Tetragonal Zr2FeNiSb2 from first principles

Zr2FeNiSb2 was modelled from Zr2FeNiBi2 (I-42d) by replacing Bi by Sb.

Method
We optimised the atoms and lattice with plane-wave HSE06 in our DFT code, keeping the symmetry. We then ran AM05+U (VASP; U = 5.3 eV on Fe d, U = 6.2 eV on Ni d) on the result. For comparison we relaxed it with r2SCAN (our DFT code) and the machine-learned potential MACE-MPA-0.

Computing times, on virtual CPUs of a shared AMD EPYC server
Method | k-points | One run
HSE06 (our DFT code) | 3×3×3 | 67 s on 2 CPUs
r2SCAN (our DFT code) | 5×5×5 | 78 s on 1 CPU
AM05+U (VASP) | 5×5×5 | not given
r2SCAN+rVV10 (our DFT code) | 5×5×5 | 63 s on 1 CPU
TASK (VASP) | 5×5×5 | not given
HSE12s (our DFT code) | 3×3×3 | 92 s on 2 CPUs
MACE-MPA-0 | n/a | under 1 s on 1 CPU
PBEsol+DMFT (w2dynamics) | 6×6×6 | not given
One run is the wall time to compute the 12-atom cell from scratch, at fixed geometry with those k-points, plus any analysis of its bands, orbitals and charges, which differs between methods. Semilocal runs correct the energies, forces and stresses of HSE06 (our DFT code) and HSE12s (our DFT code) for a coarse k-mesh, and a single run's time leaves them out. DMFT's k-points and times are for primitive cells, which can have fewer atoms, and one run covers its bands and all the iterations of its loop.

The properties listed below are for a state with no moment on Fe or Ni. Spin-orbit coupling is left out of the properties listed below, though the crystal holds Sb. The HSE06 k-mesh is coarse, which can put its gap about 0.05 eV off.

Properties
Property | Method and value
Band gap (eV) | HSE06 gives 0.94, r2SCAN gives 0.71, AM05+U gives 0.38
Formation energy (eV/atom) | HSE06 gives −0.611, r2SCAN gives −0.685, MACE-MPA-0 gives −0.654
Volume per atom (Å³) | HSE06 gives 18.51, r2SCAN gives 18.82, MACE-MPA-0 gives 18.84
Bulk modulus (GPa) | MACE-MPA-0 gives 163
Harmonic-mean electron mass (m_e) | r2SCAN gives 0.893
Harmonic-mean hole mass (m_e) | r2SCAN gives 1.34
Shear modulus (GPa) | MACE-MPA-0 gives 78
Debye temperature from elasticity (K) | MACE-MPA-0 gives 392

In HSE06 the gap is indirect. Dynamical mean-field theory (PBEsol+DMFT in w2dynamics; U = 6.6 eV and J = 0.82 eV on Fe d; U = 8.5 eV and J = 0.93 eV on Ni d; a static U of 2 eV on Sb p) describes the paramagnet at 600 K. Such results depend on U and J, and a gap is typically 0.6 eV off. The paramagnet is an insulator, whose states are 61% Fe and Ni d just below the gap and 41% just above. It has a gap of about 0.4 eV and no large unscreened d moment.

Experiment
A sample of this composition has been made, with a cell that fits F-43m (Kumar et al., 2022).

Stability
At 0 K, HSE06 finds no imaginary vibration at the zone centre.

Structure
The crystal is tetragonal, I-42d (No. 122), with a = 6.059 Å, c = 12.101 Å. Its sites are Fe 4a (0, 0, 0); Ni 4b (0, 0, 1/2); Zr 8d (1/4, 0.258, 0.3750); Sb 8d (0.247, 1/4, 0.1250).